Relaxed structures: Hf2ZrN2

One point defect at a time was put into Hf2ZrN2: Hf vacancy (site 1 of 2); Hf vacancy (site 2 of 2). The perfect cell has 35 atoms. Its lattice was held, and the atoms relaxed.

A neutral Hf vacancy (site 1 of 2) in Hf2ZrN2 (R3m), 35-atom cell, relaxed in r2SCAN:
{"group": "R3", "cell": {"a": 8.505, "c": 23.741}, "sites": [["Hf", "3a", 0, 0, 0.0622], ["Hf", "9b", 0.0467, 0.2383, 0.7292], ["Hf", "9b", 0.0525, 0.2408, 0.9513], ["Hf", "9b", 0.1393, 0.7158, 0.0668], ["Hf", "9b", 0.1417, 0.716, 0.2843], ["N", "3a", 0, 0, 0.7798], ["N", "3a", 0, 0, 0.9002], ["N", "9b", 0.046, 0.239, 0.5677], ["N", "9b", 0.0462, 0.2386, 0.4476], ["N", "9b", 0.1332, 0.7155, 0.9014], ["N", "9b", 0.1409, 0.7126, 0.7813], ["Zr", "3a", 0, 0, 0.5089], ["Zr", "9b", 0.0458, 0.233, 0.1765], ["Zr", "9b", 0.1477, 0.7186, 0.5075]]}

A neutral Hf vacancy (site 1 of 2) in Hf2ZrN2 (R3m), 35-atom cell, relaxed in PBEsol:
{"group": "R3", "cell": {"a": 8.434, "c": 23.599}, "sites": [["Hf", "3a", 0, 0, 0.9198], ["Hf", "9b", 0.048, 0.2385, 0.5864], ["Hf", "9b", 0.0522, 0.2411, 0.8085], ["Hf", "9b", 0.1402, 0.7151, 0.9233], ["Hf", "9b", 0.1417, 0.7167, 0.1415], ["N", "3a", 0, 0, 0.6376], ["N", "3a", 0, 0, 0.7571], ["N", "9b", 0.0459, 0.2388, 0.3052], ["N", "9b", 0.0471, 0.2388, 0.424], ["N", "9b", 0.135, 0.7151, 0.7582], ["N", "9b", 0.1406, 0.7124, 0.6393], ["Zr", "3a", 0, 0, 0.3661], ["Zr", "9b", 0.0461, 0.2338, 0.0336], ["Zr", "9b", 0.1474, 0.7185, 0.3646]]}

A neutral Hf vacancy (site 2 of 2) in Hf2ZrN2 (R3m), 35-atom cell, relaxed in r2SCAN:
{"group": "R3", "cell": {"a": 8.505, "c": 23.741}, "sites": [["Hf", "3a", 0, 0, 0.5716], ["Hf", "9b", 0.049, 0.2457, 0.2344], ["Hf", "9b", 0.0563, 0.24, 0.0168], ["Hf", "9b", 0.1357, 0.7058, 0.3506], ["Hf", "9b", 0.1405, 0.711, 0.5723], ["N", "3a", 0, 0, 0.0675], ["N", "3a", 0, 0, 0.1914], ["N", "9b", 0.0427, 0.2392, 0.7321], ["N", "9b", 0.0442, 0.2367, 0.8525], ["N", "9b", 0.132, 0.7158, 0.0686], ["N", "9b", 0.1427, 0.7139, 0.1861], ["Zr", "3a", 0, 0, 0.7951], ["Zr", "9b", 0.049, 0.2337, 0.4589], ["Zr", "9b", 0.1454, 0.7173, 0.7954]]}

A neutral Hf vacancy (site 2 of 2) in Hf2ZrN2 (R3m), 35-atom cell, relaxed in PBEsol:
{"group": "R3", "cell": {"a": 8.434, "c": 23.599}, "sites": [["Hf", "3a", 0, 0, 0.286], ["Hf", "9b", 0.0497, 0.2453, 0.9495], ["Hf", "9b", 0.056, 0.2409, 0.7313], ["Hf", "9b", 0.1361, 0.708, 0.0648], ["Hf", "9b", 0.1413, 0.7119, 0.2863], ["N", "3a", 0, 0, 0.7822], ["N", "3a", 0, 0, 0.9046], ["N", "9b", 0.0438, 0.2387, 0.4473], ["N", "9b", 0.0447, 0.2373, 0.5664], ["N", "9b", 0.134, 0.7153, 0.7829], ["N", "9b", 0.1427, 0.7142, 0.8996], ["Zr", "3a", 0, 0, 0.5089], ["Zr", "9b", 0.0484, 0.2341, 0.1733], ["Zr", "9b", 0.1459, 0.7177, 0.5095]]}
